Relaxed structures: GeSi3O8

In GeSi3O8, every Ge atom was replaced by Ti, Sn or Hf. Each began in the structure of GeSi3O8, and the atoms and the lattice relaxed within its symmetry.

GeSi3O8 (Fmm2), unstable to distortion according to a learned potential, relaxed in PBEsol (VASP):
{"group": "Fmm2", "cell": {"a": 5.335, "b": 12.781, "c": 13.027}, "sites": [["Ge", "4a", 0, 0, 0.176], ["O", "8b", 0.25, 0.25, 0.4941], ["O", "8c", 0, 0.1032, 0.8984], ["O", "8c", 0, 0.1133, 0.1039], ["O", "8d", 0.2435, 0, 0.7548], ["Si", "4a", 0, 0, 0.8268], ["Si", "8c", 0, 0.1789, 0.9974]]}

TiSi3O8 (Fmm2), relaxed in PBEsol (VASP):
{"group": "Fmm2", "cell": {"a": 5.392, "b": 12.844, "c": 13.429}, "sites": [["O", "8b", 0.25, 0.25, 0.4912], ["O", "8c", 0, 0.1035, 0.9003], ["O", "8c", 0, 0.1133, 0.0985], ["O", "8d", 0.2394, 0, 0.7595], ["Si", "4a", 0, 0, 0.8321], ["Si", "8c", 0, 0.1804, 0.9957], ["Ti", "4a", 0, 0, 0.1777]]}

HfSi3O8 (Fmm2), unstable to distortion according to a learned potential, relaxed in PBEsol (VASP):
{"group": "Fmm2", "cell": {"a": 5.462, "b": 12.956, "c": 13.862}, "sites": [["Hf", "4a", 0, 0, 0.8227], ["O", "8b", 0.25, 0.25, 0.0144], ["O", "8c", 0, 0.1023, 0.0966], ["O", "8c", 0, 0.1203, 0.9051], ["O", "8d", 0.234, 0, 0.2341], ["Si", "4a", 0, 0, 0.1632], ["Si", "8c", 0, 0.1824, 0.0069]]}

HfSi3O8 (Fmm2), held on the lattice of GeSi3O8, relaxed in PBEsol (VASP):
{"group": "Fmm2", "cell": {"a": 5.335, "b": 12.781, "c": 13.027}, "sites": [["Hf", "4a", 0, 0, 0.1702], ["O", "8b", 0.25, 0.25, 0.4753], ["O", "8c", 0, 0.0995, 0.9072], ["O", "8c", 0, 0.136, 0.107], ["O", "8d", 0.2364, 0, 0.7629], ["Si", "4a", 0, 0, 0.836], ["Si", "8c", 0, 0.1858, 0.9945]]}
